Relaxed structures: Pb4SnS3Se2

A uniaxial stress strained Pb4SnS3Se2 along [100]. Positive strain is tensile. The atoms and the rest of the lattice relaxed, so that the only stress is the imposed one.

Pb4SnS3Se2 (I4mm), relaxed in PBEsol (VASP):
{"group": "I4mm", "cell": {"a": 4.205, "c": 29.755}, "sites": [["Pb", "2a", 0, 0, 0.2015], ["Pb", "2a", 0, 0, 0.3981], ["Pb", "2a", 0, 0, 0.6026], ["Pb", "2a", 0, 0, 0.8001], ["S", "2a", 0, 0, 0.2995], ["S", "2a", 0, 0, 0.7022], ["S", "2a", 0, 0, 0.9015], ["Se", "2a", 0, 0, 0.0981], ["Se", "2a", 0, 0, 0.4994], ["Sn", "2a", 0, 0, 0.997]]}

Pb4SnS3Se2 (I4mm), -0.5% uniaxial strain along [100], relaxed in r2SCAN (VASP):
{"group": "Imm2", "cell": {"a": 4.242, "b": 4.276, "c": 30.298}, "sites": [["Pb", "2b", 0, 0.5, 0.2004], ["Pb", "2b", 0, 0.5, 0.3974], ["Pb", "2b", 0, 0.5, 0.599], ["Pb", "2b", 0, 0.5, 0.7975], ["S", "2b", 0, 0.5, 0.3016], ["S", "2b", 0, 0.5, 0.7039], ["S", "2b", 0, 0.5, 0.904], ["Se", "2b", 0, 0.5, 0.1022], ["Se", "2b", 0, 0.5, 0.4996], ["Sn", "2b", 0, 0.5, 0.9944]]}

Pb4SnS3Se2 (I4mm), -0.5% uniaxial strain along [100], relaxed in PBEsol (VASP):
{"group": "Imm2", "cell": {"a": 4.184, "b": 4.218, "c": 29.76}, "sites": [["Pb", "2a", 0, 0, 0.2015], ["Pb", "2a", 0, 0, 0.3981], ["Pb", "2a", 0, 0, 0.6026], ["Pb", "2a", 0, 0, 0.8001], ["S", "2a", 0, 0, 0.2995], ["S", "2a", 0, 0, 0.7022], ["S", "2a", 0, 0, 0.9015], ["Se", "2a", 0, 0, 0.098], ["Se", "2a", 0, 0, 0.4994], ["Sn", "2a", 0, 0, 0.9969]]}

Pb4SnS3Se2 (I4mm), +0.5% uniaxial strain along [100], relaxed in r2SCAN (VASP):
{"group": "Imm2", "cell": {"a": 4.251, "b": 4.285, "c": 30.286}, "sites": [["Pb", "2b", 0, 0.5, 0.2025], ["Pb", "2b", 0, 0.5, 0.401], ["Pb", "2b", 0, 0.5, 0.6026], ["Pb", "2b", 0, 0.5, 0.7996], ["S", "2b", 0, 0.5, 0.096], ["S", "2b", 0, 0.5, 0.2961], ["S", "2b", 0, 0.5, 0.6983], ["Se", "2b", 0, 0.5, 0.5003], ["Se", "2b", 0, 0.5, 0.8977], ["Sn", "2b", 0, 0.5, 0.0056]]}

Pb4SnS3Se2 (I4mm), +0.5% uniaxial strain along [100], relaxed in PBEsol (VASP):
{"group": "Imm2", "cell": {"a": 4.193, "b": 4.226, "c": 29.749}, "sites": [["Pb", "2b", 0, 0.5, 0.1999], ["Pb", "2b", 0, 0.5, 0.3974], ["Pb", "2b", 0, 0.5, 0.6019], ["Pb", "2b", 0, 0.5, 0.7985], ["S", "2b", 0, 0.5, 0.0985], ["S", "2b", 0, 0.5, 0.2978], ["S", "2b", 0, 0.5, 0.7005], ["Se", "2b", 0, 0.5, 0.5006], ["Se", "2b", 0, 0.5, 0.9019], ["Sn", "2b", 0, 0.5, 0.0031]]}

Pb4SnS3Se2 (I4mm), +1% uniaxial strain along [100], relaxed in r2SCAN (VASP):
{"group": "Imm2", "cell": {"a": 4.24, "b": 4.306, "c": 30.272}, "sites": [["Pb", "2a", 0, 0, 0.2025], ["Pb", "2a", 0, 0, 0.401], ["Pb", "2a", 0, 0, 0.6026], ["Pb", "2a", 0, 0, 0.7995], ["S", "2a", 0, 0, 0.0961], ["S", "2a", 0, 0, 0.2962], ["S", "2a", 0, 0, 0.6984], ["Se", "2a", 0, 0, 0.5004], ["Se", "2a", 0, 0, 0.8978], ["Sn", "2a", 0, 0, 0.0056]]}

Pb4SnS3Se2 (I4mm), +1% uniaxial strain along [100], relaxed in PBEsol (VASP):
{"group": "Imm2", "cell": {"a": 4.18, "b": 4.247, "c": 29.743}, "sites": [["Pb", "2a", 0, 0, 0.1999], ["Pb", "2a", 0, 0, 0.3974], ["Pb", "2a", 0, 0, 0.6019], ["Pb", "2a", 0, 0, 0.7985], ["S", "2a", 0, 0, 0.0985], ["S", "2a", 0, 0, 0.2978], ["S", "2a", 0, 0, 0.7005], ["Se", "2a", 0, 0, 0.5006], ["Se", "2a", 0, 0, 0.9019], ["Sn", "2a", 0, 0, 0.0031]]}

Pb4SnS3Se2 (I4mm), +1% uniaxial strain along [100], other dimensions held, relaxed in r2SCAN (VASP):
{"group": "Imm2", "cell": {"a": 4.263, "b": 4.306, "c": 30.304}, "sites": [["Pb", "2a", 0, 0, 0.2025], ["Pb", "2a", 0, 0, 0.4011], ["Pb", "2a", 0, 0, 0.6025], ["Pb", "2a", 0, 0, 0.7994], ["S", "2a", 0, 0, 0.0961], ["S", "2a", 0, 0, 0.2961], ["S", "2a", 0, 0, 0.6984], ["Se", "2a", 0, 0, 0.5005], ["Se", "2a", 0, 0, 0.8976], ["Sn", "2a", 0, 0, 0.0057]]}

Pb4SnS3Se2 (I4mm), +1% uniaxial strain along [100], other dimensions held, relaxed in PBEsol (VASP):
{"group": "Imm2", "cell": {"a": 4.205, "b": 4.247, "c": 29.755}, "sites": [["Pb", "2a", 0, 0, 0.2], ["Pb", "2a", 0, 0, 0.3975], ["Pb", "2a", 0, 0, 0.6019], ["Pb", "2a", 0, 0, 0.7985], ["S", "2a", 0, 0, 0.0985], ["S", "2a", 0, 0, 0.2978], ["S", "2a", 0, 0, 0.7004], ["Se", "2a", 0, 0, 0.5006], ["Se", "2a", 0, 0, 0.9017], ["Sn", "2a", 0, 0, 0.0031]]}
